Relaxed structures: CsI

In CsI, a fraction x of the Cs atoms was replaced by Rb. Every composition used one cell of 6 atoms with 3 of these sites, and the atoms and the lattice relaxed.

CsI (Pm-3m), relaxed in PBEsol (VASP):
{"group": "Pm-3m", "cell": {"a": 4.513}, "sites": [["Cs", "1a", 0, 0, 0], ["I", "1b", 0.5, 0.5, 0.5]]}

CsI (started in Pm-3m), relaxed in r2SCAN+D3(BJ) (VASP):
{"group": "R-3m", "cell": {"a": 6.458, "c": 7.911}, "sites": [["Cs", "3a", 0, 0, 0], ["I", "3b", 0, 0, 0.5]]}

CsI (started in Pm-3m), relaxed in LDA (CP2K):
{"group": "R-3m", "cell": {"a": 6.261, "c": 7.666}, "sites": [["Cs", "3a", 0, 0, 0], ["I", "3b", 0, 0, 0.5]]}

Cs2RbI3 (P-3m1), relaxed in PBE (ABINIT):
{"group": "P-3m1", "cell": {"a": 6.512, "c": 8.005}, "sites": [["Cs", "2d", "1/3", "2/3", 0.667], ["I", "1b", 0, 0, 0.5], ["I", "2d", "1/3", "2/3", 0.1606], ["Rb", "1a", 0, 0, 0]]}

Cs2RbI3 (P-3m1), relaxed in r2SCAN+D3(BJ) (VASP):
{"group": "P-3m1", "cell": {"a": 6.376, "c": 7.828}, "sites": [["Cs", "2d", "1/3", "2/3", 0.6652], ["I", "1b", 0, 0, 0.5], ["I", "2d", "1/3", "2/3", 0.1603], ["Rb", "1a", 0, 0, 0]]}

Cs2RbI3 (P-3m1), relaxed in LDA (CP2K):
{"group": "P-3m1", "cell": {"a": 6.19, "c": 7.6}, "sites": [["Cs", "2d", "1/3", "2/3", 0.6672], ["I", "1b", 0, 0, 0.5], ["I", "2d", "1/3", "2/3", 0.1606], ["Rb", "1a", 0, 0, 0]]}

CsRb2I3 (P-3m1), relaxed in PBE (ABINIT):
{"group": "P-3m1", "cell": {"a": 6.423, "c": 7.919}, "sites": [["Cs", "1a", 0, 0, 0], ["I", "1b", 0, 0, 0.5], ["I", "2d", "1/3", "2/3", 0.1747], ["Rb", "2d", "1/3", "2/3", 0.664]]}

CsRb2I3 (P-3m1), relaxed in r2SCAN+D3(BJ) (VASP):
{"group": "P-3m1", "cell": {"a": 6.287, "c": 7.732}, "sites": [["Cs", "1a", 0, 0, 0], ["I", "1b", 0, 0, 0.5], ["I", "2d", "1/3", "2/3", 0.1749], ["Rb", "2d", "1/3", "2/3", 0.6662]]}

CsRb2I3 (P-3m1), relaxed in LDA (CP2K):
{"group": "P-3m1", "cell": {"a": 6.112, "c": 7.52}, "sites": [["Cs", "1a", 0, 0, 0], ["I", "1b", 0, 0, 0.5], ["I", "2d", "1/3", "2/3", 0.1746], ["Rb", "2d", "1/3", "2/3", 0.6652]]}

RbI (Pm-3m), relaxed in PBEsol (VASP):
{"group": "Pm-3m", "cell": {"a": 4.356}, "sites": [["I", "1b", 0.5, 0.5, 0.5], ["Rb", "1a", 0, 0, 0]]}

RbI (Pm-3m), relaxed in r2SCAN+D3(BJ) (VASP):
{"group": "Pm-3m", "cell": {"a": 4.384}, "sites": [["I", "1b", 0.5, 0.5, 0.5], ["Rb", "1a", 0, 0, 0]]}

RbI (started in Pm-3m), relaxed in LDA (CP2K):
{"group": "R-3m", "cell": {"a": 6.036, "c": 7.391}, "sites": [["I", "3b", 0, 0, 0.5], ["Rb", "3a", 0, 0, 0]]}
